Crystal record: SnCSi2O8 (Pmmm)

SnCSi2O8 was built from SnGeSi2O8 (Pmmm; itself made from SiO2 by substitution) by replacing Ge by C.

The geometry is from PBEsol (Quantum ESPRESSO, 60 Ry cutoff) under symmetry constraints. Values from the machine-learned potential MACE-MPA-0 and LDA (VASP) follow a separate relaxation.

Computing times, on virtual CPUs of a shared server
Method | k-points | One run
PBEsol (Quantum ESPRESSO) | 9×4×4 | 2 min on 4 CPUs
LDA (VASP) | 9×4×4 | not given
r2SCAN+rVV10 (VASP) | 9×4×4 | not given
MACE-MPA-0 | n/a | under 1 s on 1 CPU
One run is the wall time to compute the 12-atom cell from scratch, at fixed geometry with those k-points, plus any analysis of its bands, orbitals and charges, which differs between methods.

A machine-learned potential finds that this structure, once disturbed, distorts and gains at least 603 meV per atom. The formation energy's elemental references include diamond-cubic C.

The crystal is orthorhombic (Pmmm). Its primitive cell in fractional coordinates:
a, b, c = 2.728, 6.217, 6.263 Å; α, β, γ = 90°, 90°, 90°
O 0 0.7211 0
O 0.5 0.5 0.3256
O 0 0.2789 0
O 0.5 0.5 0.6744
O 0 0.1762 0.5
O 0.5 0 0.8109
O 0 0.8238 0.5
O 0.5 0 0.1891
Si 0 0 0
Si 0 0.5 0.5
C 0.5 0 0.5
Sn 0.5 0.5 0

Si has 6 O at 1.73 to 2.01 Å; Sn has 6 O at 1.94 to 2.04 Å; C has 6 O at 1.75 to 1.95 Å.

At 0 K, MACE-MPA-0 finds it unstable against strain.

Formation energy (eV/atom): PBEsol gives −1.364, MACE-MPA-0 gives −1.403, LDA gives −1.688
Volume per atom (Å³): PBEsol gives 8.85, MACE-MPA-0 gives 9.22, LDA gives 8.61

It has no band gap in PBEsol.